Relaxed structures: Ti2Ag

In Ti2Ag, one Ag atom in 9 was replaced by Ru, Hf or Ta. All runs used one cell of 27 atoms, in which the atoms and the lattice relaxed.

Ti2Ag (I4/mmm), relaxed in HISS:
{"group": "I4/mmm", "cell": {"a": 2.929, "c": 11.908}, "sites": [["Ag", "2a", 0, 0, 0], ["Ti", "4e", 0, 0, 0.3264]]}

Ru substituting for Ag in Ti2Ag (I4/mmm), 1 in 9, relaxed in r2SCAN:
{"group": "I4/mmm", "cell": {"a": 8.963, "c": 11.316}, "sites": [["Ag", "8h", 0.1612, 0.1612, 0.5], ["Ag", "8i", 0, 0.3402, 0], ["Ru", "2a", 0, 0, 0], ["Ti", "4e", 0, 0, 0.3174], ["Ti", "16m", 0.1662, 0.1662, 0.1605], ["Ti", "16n", 0, 0.3304, 0.3262]]}

Ru substituting for Ag in Ti2Ag (I4/mmm), 1 in 9, relaxed in PBEsol:
{"group": "I4/mmm", "cell": {"a": 8.881, "c": 11.221}, "sites": [["Ag", "8h", 0.1612, 0.1612, 0.5], ["Ag", "8i", 0, 0.34, 0], ["Ru", "2a", 0, 0, 0], ["Ti", "4e", 0, 0, 0.3175], ["Ti", "16m", 0.1664, 0.1664, 0.1605], ["Ti", "16n", 0, 0.3303, 0.3262]]}

Ru substituting for Ag in Ti2Ag (I4/mmm), 1 in 9, relaxed in HISS:
{"group": "I4/mmm", "cell": {"a": 8.91, "c": 11.365}, "sites": [["Ag", "8h", 0.1623, 0.1623, 0.5], ["Ag", "8i", 0, 0.3386, 0], ["Ru", "2a", 0, 0, 0], ["Ti", "4e", 0, 0, 0.3175], ["Ti", "16m", 0.1656, 0.1656, 0.1629], ["Ti", "16n", 0, 0.331, 0.3251]]}

Ru substituting for Ag in Ti2Ag (I4/mmm), 1 in 9, relaxed in HSE06:
{"group": "I4/mmm", "cell": {"a": 8.935, "c": 11.372}, "sites": [["Ag", "8h", 0.162, 0.162, 0.5], ["Ag", "8i", 0, 0.3391, 0], ["Ru", "2a", 0, 0, 0], ["Ti", "4e", 0, 0, 0.3171], ["Ti", "16m", 0.1658, 0.1658, 0.1622], ["Ti", "16n", 0, 0.3308, 0.3252]]}

Hf substituting for Ag in Ti2Ag (I4/mmm), 1 in 9, relaxed in r2SCAN:
{"group": "I4/mmm", "cell": {"a": 8.772, "c": 12.128}, "sites": [["Ag", "8h", 0.1689, 0.1689, 0.5], ["Ag", "8i", 0, 0.3353, 0], ["Hf", "2a", 0, 0, 0], ["Ti", "4e", 0, 0, 0.3303], ["Ti", "16m", 0.1652, 0.1652, 0.1747], ["Ti", "16n", 0, 0.3357, 0.3297]]}

Hf substituting for Ag in Ti2Ag (I4/mmm), 1 in 9, relaxed in PBEsol:
{"group": "I4/mmm", "cell": {"a": 8.662, "c": 12.076}, "sites": [["Ag", "8h", 0.1688, 0.1688, 0.5], ["Ag", "8i", 0, 0.3353, 0], ["Hf", "2a", 0, 0, 0], ["Ti", "4e", 0, 0, 0.331], ["Ti", "16m", 0.1653, 0.1653, 0.1748], ["Ti", "16n", 0, 0.3357, 0.3298]]}

Hf substituting for Ag in Ti2Ag (I4/mmm), 1 in 9, relaxed in HISS:
{"group": "I4/mmm", "cell": {"a": 8.742, "c": 12.197}, "sites": [["Ag", "8h", 0.1695, 0.1695, 0.5], ["Ag", "8i", 0, 0.3353, 0], ["Hf", "2a", 0, 0, 0], ["Ti", "4e", 0, 0, 0.3297], ["Ti", "16m", 0.1642, 0.1642, 0.177], ["Ti", "16n", 0, 0.3356, 0.3279]]}

Hf substituting for Ag in Ti2Ag (I4/mmm), 1 in 9, relaxed in HSE06:
{"group": "I4/mmm", "cell": {"a": 8.765, "c": 12.186}, "sites": [["Ag", "8h", 0.1693, 0.1693, 0.5], ["Ag", "8i", 0, 0.3353, 0], ["Hf", "2a", 0, 0, 0], ["Ti", "4e", 0, 0, 0.3298], ["Ti", "16m", 0.1644, 0.1644, 0.1766], ["Ti", "16n", 0, 0.3357, 0.3283]]}

Ta substituting for Ag in Ti2Ag (I4/mmm), 1 in 9, relaxed in r2SCAN:
{"group": "I4/mmm", "cell": {"a": 8.866, "c": 11.761}, "sites": [["Ag", "8h", 0.1654, 0.1654, 0.5], ["Ag", "8i", 0, 0.3375, 0], ["Ta", "2a", 0, 0, 0], ["Ti", "4e", 0, 0, 0.3242], ["Ti", "16m", 0.166, 0.166, 0.1686], ["Ti", "16n", 0, 0.334, 0.3286]]}

Ta substituting for Ag in Ti2Ag (I4/mmm), 1 in 9, relaxed in PBEsol:
{"group": "I4/mmm", "cell": {"a": 8.821, "c": 11.545}, "sites": [["Ag", "8h", 0.1639, 0.1639, 0.5], ["Ag", "8i", 0, 0.3388, 0], ["Ta", "2a", 0, 0, 0], ["Ti", "4e", 0, 0, 0.3217], ["Ti", "16m", 0.1668, 0.1668, 0.1665], ["Ti", "16n", 0, 0.3333, 0.3284]]}

Ta substituting for Ag in Ti2Ag (I4/mmm), 1 in 9, relaxed in HISS:
{"group": "I4/mmm", "cell": {"a": 8.813, "c": 11.865}, "sites": [["Ag", "8h", 0.1671, 0.1671, 0.5], ["Ag", "8i", 0, 0.3368, 0], ["Ta", "2a", 0, 0, 0], ["Ti", "4e", 0, 0, 0.3254], ["Ti", "16m", 0.165, 0.165, 0.172], ["Ti", "16n", 0, 0.3343, 0.3273]]}

Ta substituting for Ag in Ti2Ag (I4/mmm), 1 in 9, relaxed in HSE06:
{"group": "I4/mmm", "cell": {"a": 8.839, "c": 11.854}, "sites": [["Ag", "8h", 0.1667, 0.1667, 0.5], ["Ag", "8i", 0, 0.3368, 0], ["Ta", "2a", 0, 0, 0], ["Ti", "4e", 0, 0, 0.325], ["Ti", "16m", 0.1652, 0.1652, 0.1712], ["Ti", "16n", 0, 0.3343, 0.3275]]}
